Relaxed structures: Mg2Sc3Pt3

In Mg2Sc3Pt3, one Pt atom in 12 was replaced by Co, Pd or Ir. All runs used one cell of 32 atoms, in which the atoms and the lattice relaxed.

Mg2Sc3Pt3 (P63/mcm), relaxed in r2SCAN (VASP):
{"group": "P6_3/mcm", "cell": {"a": 7.997, "c": 5.473}, "sites": [["Mg", "4d", "1/3", "2/3", 0], ["Pt", "6g", 0, 0.3832, 0.75], ["Sc", "6g", 0, 0.2689, 0.25]]}

Mg2Sc3Pt3 (P63/mcm), relaxed in PBEsol (VASP):
{"group": "P6_3/mcm", "cell": {"a": 7.946, "c": 5.419}, "sites": [["Mg", "4d", "1/3", "2/3", 0], ["Pt", "6g", 0, 0.3845, 0.75], ["Sc", "6g", 0, 0.2672, 0.25]]}

Co substituting for Pt in Mg2Sc3Pt3 (P63/mcm), 1 in 12, relaxed in r2SCAN (VASP):
{"group": "Amm2", "cell": {"a": 10.917, "b": 13.808, "c": 7.972}, "sites": [["Co", "2b", 0.5, 0, 0.6226], ["Mg", "8f", 0.1253, 0.1667, 0.4993], ["Mg", "8f", 0.376, 0.1665, 0.5011], ["Pt", "2a", 0, 0, 0.6153], ["Pt", "4c", 0.252, 0, 0.3848], ["Pt", "4d", 0, 0.1916, 0.1905], ["Pt", "4e", 0.5, 0.1912, 0.191], ["Pt", "8f", 0.2501, 0.1918, 0.8081], ["Sc", "2a", 0, 0, 0.2682], ["Sc", "2b", 0.5, 0, 0.2818], ["Sc", "4c", 0.2546, 0, 0.7292], ["Sc", "4d", 0, 0.134, 0.8644], ["Sc", "4e", 0.5, 0.1293, 0.8605], ["Sc", "8f", 0.2509, 0.1339, 0.1344]]}

Co substituting for Pt in Mg2Sc3Pt3 (P63/mcm), 1 in 12, relaxed in PBEsol (VASP):
{"group": "Amm2", "cell": {"a": 10.82, "b": 13.715, "c": 7.917}, "sites": [["Co", "2b", 0.5, 0, 0.6215], ["Mg", "8f", 0.1253, 0.1668, 0.4993], ["Mg", "8f", 0.376, 0.1661, 0.5011], ["Pt", "2a", 0, 0, 0.6139], ["Pt", "4c", 0.2513, 0, 0.386], ["Pt", "4d", 0, 0.1923, 0.1913], ["Pt", "4e", 0.5, 0.1918, 0.1917], ["Pt", "8f", 0.2503, 0.1925, 0.8073], ["Sc", "2a", 0, 0, 0.2658], ["Sc", "2b", 0.5, 0, 0.2808], ["Sc", "4c", 0.2544, 0, 0.7312], ["Sc", "4d", 0, 0.1329, 0.8654], ["Sc", "4e", 0.5, 0.1286, 0.8615], ["Sc", "8f", 0.2509, 0.1329, 0.1332]]}

Pd substituting for Pt in Mg2Sc3Pt3 (P63/mcm), 1 in 12, relaxed in r2SCAN (VASP):
{"group": "Amm2", "cell": {"a": 10.944, "b": 13.855, "c": 7.999}, "sites": [["Mg", "8f", 0.125, 0.1668, 0.5], ["Mg", "8f", 0.3748, 0.1673, 0.4993], ["Pd", "2b", 0.5, 0, 0.6113], ["Pt", "2a", 0, 0, 0.618], ["Pt", "4c", 0.2518, 0, 0.3845], ["Pt", "4d", 0, 0.1913, 0.1921], ["Pt", "4e", 0.5, 0.1921, 0.1916], ["Pt", "8f", 0.2511, 0.191, 0.808], ["Sc", "2a", 0, 0, 0.2702], ["Sc", "2b", 0.5, 0, 0.2657], ["Sc", "4c", 0.2468, 0, 0.7319], ["Sc", "4d", 0, 0.1352, 0.866], ["Sc", "4e", 0.5, 0.1349, 0.8671], ["Sc", "8f", 0.2498, 0.1347, 0.1348]]}

Pd substituting for Pt in Mg2Sc3Pt3 (P63/mcm), 1 in 12, relaxed in PBEsol (VASP):
{"group": "Amm2", "cell": {"a": 10.843, "b": 13.755, "c": 7.947}, "sites": [["Mg", "8f", 0.125, 0.1668, 0.5], ["Mg", "8f", 0.3748, 0.167, 0.4994], ["Pd", "2b", 0.5, 0, 0.6096], ["Pt", "2a", 0, 0, 0.6164], ["Pt", "4c", 0.2517, 0, 0.3859], ["Pt", "4d", 0, 0.1921, 0.1928], ["Pt", "4e", 0.5, 0.1929, 0.1924], ["Pt", "8f", 0.2511, 0.1918, 0.8074], ["Sc", "2a", 0, 0, 0.2678], ["Sc", "2b", 0.5, 0, 0.2633], ["Sc", "4c", 0.2471, 0, 0.7342], ["Sc", "4d", 0, 0.134, 0.8671], ["Sc", "4e", 0.5, 0.1336, 0.8683], ["Sc", "8f", 0.2498, 0.1335, 0.1336]]}

Ir substituting for Pt in Mg2Sc3Pt3 (P63/mcm), 1 in 12, relaxed in r2SCAN (VASP):
{"group": "Amm2", "cell": {"a": 10.928, "b": 13.847, "c": 7.99}, "sites": [["Ir", "2b", 0.5, 0, 0.6207], ["Mg", "8f", 0.1251, 0.1666, 0.4996], ["Mg", "8f", 0.3755, 0.1666, 0.5011], ["Pt", "2a", 0, 0, 0.6155], ["Pt", "4c", 0.2499, 0, 0.3829], ["Pt", "4d", 0, 0.1916, 0.1907], ["Pt", "4e", 0.5, 0.1909, 0.1913], ["Pt", "8f", 0.2487, 0.1921, 0.8089], ["Sc", "2a", 0, 0, 0.2683], ["Sc", "2b", 0.5, 0, 0.2761], ["Sc", "4c", 0.2536, 0, 0.7295], ["Sc", "4d", 0, 0.1341, 0.8647], ["Sc", "4e", 0.5, 0.1324, 0.862], ["Sc", "8f", 0.2505, 0.1344, 0.1347]]}

Ir substituting for Pt in Mg2Sc3Pt3 (P63/mcm), 1 in 12, relaxed in PBEsol (VASP):
{"group": "Amm2", "cell": {"a": 10.829, "b": 13.758, "c": 7.936}, "sites": [["Ir", "2b", 0.5, 0, 0.6197], ["Mg", "8f", 0.125, 0.1666, 0.4997], ["Mg", "8f", 0.3755, "1/6", 0.501], ["Pt", "2a", 0, 0, 0.6142], ["Pt", "4c", 0.2499, 0, 0.3844], ["Pt", "4d", 0, 0.1923, 0.1915], ["Pt", "4e", 0.5, 0.1916, 0.192], ["Pt", "8f", 0.2487, 0.1928, 0.8081], ["Sc", "2a", 0, 0, 0.2662], ["Sc", "2b", 0.5, 0, 0.2744], ["Sc", "4c", 0.2535, 0, 0.7315], ["Sc", "4d", 0, 0.133, 0.8658], ["Sc", "4e", 0.5, 0.1314, 0.8629], ["Sc", "8f", 0.2505, 0.1334, 0.1336]]}
